Ga2AlBN4 (R3m)

The starting structure is that of BN (F-43m), with 1/2 of the B replaced by Ga and 1/4 of the B replaced by Al in one ordered arrangement.

Method
We optimised the atoms and lattice with plane-wave PBEsol in VASP, keeping the symmetry. For comparison we relaxed it with the machine-learned potential PET-OMat-S.

Computing times, on virtual CPUs of a shared server
Method | k-points | One run
PBEsol (VASP) | 10×10×10 | 3.2 min on 1 CPU
PET-OMat-S | n/a | under 1 s on 1 CPU
One run is the wall time to compute the 8-atom cell from scratch, at fixed geometry with those k-points, plus any analysis of its bands, orbitals and charges, which differs between methods.

A machine-learned potential finds that this structure, once disturbed, distorts and gains at least 129 meV per atom.

Properties
Property | Method and value
Band gap (eV) | PBEsol gives 2.82
Formation energy (eV/atom) | PBEsol gives −0.773, PET-OMat-S gives −0.675
Volume per atom (Å³) | PBEsol gives 9.78, PET-OMat-S gives 10.02
Bulk modulus (GPa) | PET-OMat-S gives 201
Harmonic-mean electron mass (m_e) | PBEsol gives 0.405
Harmonic-mean hole mass (m_e) | PBEsol gives 0.54

In PBEsol the gap is indirect; the valence edge is mainly N p; the conduction edge is mainly Ga p, Ga d and N s. Local-orbital LDA in the program CP2K disagrees on the formation energy, giving −0.990 eV/atom.

Stability
At 0 K, PET-OMat-S finds it unstable, with imaginary vibration in a supercell of 32 atoms (down to 206i cm⁻¹).

Structure
The crystal is trigonal (R3m). Its primitive cell in extended XYZ format, in Å:
8
Lattice="1.5111 2.6172 0 -1.5111 2.6172 0 0 -1.7448 9.888" pbc="T T T"
B 0 3.49 2.574
N 0 0 9.266
N 0 1.745 6.738
N 0 3.49 4.079
N 0 0 2.07
Al 0 0 7.405
Ga 0 0 0.132
Ga 0 1.745 4.816

Al has 4 N at 1.86 to 1.87 Å; Ga has 4 N at 1.89 to 1.94 Å; B has 4 N at 1.51 to 1.82 Å.